Relaxed structures: BiSeBr

In BiSeBr, every Br atom was replaced by Cl or I. Each began in the structure of BiSeBr, and the atoms and the lattice relaxed within its symmetry.

BiSeBr (P63mc), relaxed in optB86b-vdW (VASP):
{"group": "P6_3mc", "cell": {"a": 4.135, "c": 12.796}, "sites": [["Bi", "2b", "1/3", "2/3", 0.9987], ["Br", "2a", 0, 0, 0.1509], ["Se", "2b", "1/3", "2/3", 0.3761]]}

BiSeBr (P63mc), relaxed in SCAN+rVV10 (VASP):
{"group": "P6_3mc", "cell": {"a": 4.117, "c": 12.904}, "sites": [["Bi", "2b", "1/3", "2/3", 0.9985], ["Br", "2a", 0, 0, 0.1489], ["Se", "2b", "1/3", "2/3", 0.3783]]}

BiSeBr (P63mc), relaxed in vdW-DF-cx (SIESTA):
{"group": "P6_3mc", "cell": {"a": 4.147, "c": 12.594}, "sites": [["Bi", "2b", "1/3", "2/3", 0.9991], ["Br", "2a", 0, 0, 0.1535], ["Se", "2b", "1/3", "2/3", 0.373]]}

BiSeCl (P63mc), relaxed in HSE06+D3 (VASP):
{"group": "P6_3mc", "cell": {"a": 4.098, "c": 12.565}, "sites": [["Bi", "2b", "1/3", "2/3", 0.0038], ["Cl", "2a", 0, 0, 0.1406], ["Se", "2b", "1/3", "2/3", 0.3813]]}

BiSeCl (P63mc), relaxed in rVV10 (our DFT code):
{"group": "P6_3mc", "cell": {"a": 4.167, "c": 12.061}, "sites": [["Bi", "2b", "1/3", "2/3", 0.0035], ["Cl", "2a", 0, 0, 0.15], ["Se", "2b", "1/3", "2/3", 0.3723]]}

BiSeCl (P63mc), relaxed in optB86b-vdW (VASP):
{"group": "P6_3mc", "cell": {"a": 4.1, "c": 12.225}, "sites": [["Bi", "2b", "1/3", "2/3", 0.0038], ["Cl", "2a", 0, 0, 0.1476], ["Se", "2b", "1/3", "2/3", 0.3743]]}

BiSeCl (P63mc), relaxed in r2SCAN+D4 (VASP):
{"group": "P6_3mc", "cell": {"a": 4.1, "c": 12.344}, "sites": [["Bi", "2b", "1/3", "2/3", 0.004], ["Cl", "2a", 0, 0, 0.1439], ["Se", "2b", "1/3", "2/3", 0.3778]]}

BiSeCl (P63mc), relaxed in SCAN+rVV10 (VASP):
{"group": "P6_3mc", "cell": {"a": 4.082, "c": 12.27}, "sites": [["Bi", "2b", "1/3", "2/3", 0.0033], ["Cl", "2a", 0, 0, 0.1468], ["Se", "2b", "1/3", "2/3", 0.3756]]}

BiSeI (P63mc), relaxed in rVV10 (our DFT code):
{"group": "P6_3mc", "cell": {"a": 4.282, "c": 13.384}, "sites": [["Bi", "2b", "1/3", "2/3", 0.9922], ["I", "2a", 0, 0, 0.1556], ["Se", "2b", "1/3", "2/3", 0.3779]]}

BiSeI (P63mc), relaxed in optB86b-vdW (VASP):
{"group": "P6_3mc", "cell": {"a": 4.217, "c": 13.451}, "sites": [["Bi", "2b", "1/3", "2/3", 0.9928], ["I", "2a", 0, 0, 0.1534], ["Se", "2b", "1/3", "2/3", 0.3794]]}

BiSeI (P63mc), relaxed in r2SCAN+D4 (VASP):
{"group": "P6_3mc", "cell": {"a": 4.22, "c": 13.679}, "sites": [["Bi", "2b", "1/3", "2/3", 0.9928], ["I", "2a", 0, 0, 0.1492], ["Se", "2b", "1/3", "2/3", 0.3836]]}

BiSeI (P63mc), relaxed in SCAN+rVV10 (VASP):
{"group": "P6_3mc", "cell": {"a": 4.211, "c": 13.547}, "sites": [["Bi", "2b", "1/3", "2/3", 0.9926], ["I", "2a", 0, 0, 0.1513], ["Se", "2b", "1/3", "2/3", 0.3818]]}

BiSeI (P63mc), relaxed in vdW-DF-cx (SIESTA):
{"group": "P6_3mc", "cell": {"a": 4.219, "c": 13.288}, "sites": [["Bi", "2b", "1/3", "2/3", 0.9933], ["I", "2a", 0, 0, 0.1559], ["Se", "2b", "1/3", "2/3", 0.3765]]}

BiSeCl (P63mc), held on the lattice of BiSeBr, relaxed in HSE06+D3 (VASP):
{"group": "P6_3mc", "cell": {"a": 4.135, "c": 13.105}, "sites": [["Bi", "2b", "1/3", "2/3", 0.0041], ["Cl", "2a", 0, 0, 0.1341], ["Se", "2b", "1/3", "2/3", 0.3875]]}

BiSeCl (P63mc), held on the lattice of BiSeBr, relaxed in rVV10 (our DFT code):
{"group": "P6_3mc", "cell": {"a": 4.2, "c": 12.666}, "sites": [["Bi", "2b", "1/3", "2/3", 0.0038], ["Cl", "2a", 0, 0, 0.143], ["Se", "2b", "1/3", "2/3", 0.3789]]}

BiSeCl (P63mc), held on the lattice of BiSeBr, relaxed in r2SCAN+D3(BJ) (our DFT code):
{"group": "P6_3mc", "cell": {"a": 4.131, "c": 12.885}, "sites": [["Bi", "2b", "1/3", "2/3", 0.0039], ["Cl", "2a", 0, 0, 0.1381], ["Se", "2b", "1/3", "2/3", 0.3837]]}

BiSeCl (P63mc), held on the lattice of BiSeBr, relaxed in optB86b-vdW (VASP):
{"group": "P6_3mc", "cell": {"a": 4.135, "c": 12.794}, "sites": [["Bi", "2b", "1/3", "2/3", 0.0041], ["Cl", "2a", 0, 0, 0.1408], ["Se", "2b", "1/3", "2/3", 0.3808]]}

BiSeCl (P63mc), held on the lattice of BiSeBr, relaxed in r2SCAN+D4 (VASP):
{"group": "P6_3mc", "cell": {"a": 4.134, "c": 12.962}, "sites": [["Bi", "2b", "1/3", "2/3", 0.0042], ["Cl", "2a", 0, 0, 0.1368], ["Se", "2b", "1/3", "2/3", 0.3847]]}

BiSeCl (P63mc), held on the lattice of BiSeBr, relaxed in SCAN+rVV10 (VASP):
{"group": "P6_3mc", "cell": {"a": 4.118, "c": 12.902}, "sites": [["Bi", "2b", "1/3", "2/3", 0.0036], ["Cl", "2a", 0, 0, 0.1393], ["Se", "2b", "1/3", "2/3", 0.3828]]}

BiSeCl (P63mc), held on the lattice of BiSeBr, relaxed in vdW-DF-cx (SIESTA):
{"group": "P6_3mc", "cell": {"a": 4.147, "c": 12.598}, "sites": [["Bi", "2b", "1/3", "2/3", 0.0045], ["Cl", "2a", 0, 0, 0.1435], ["Se", "2b", "1/3", "2/3", 0.3777]]}
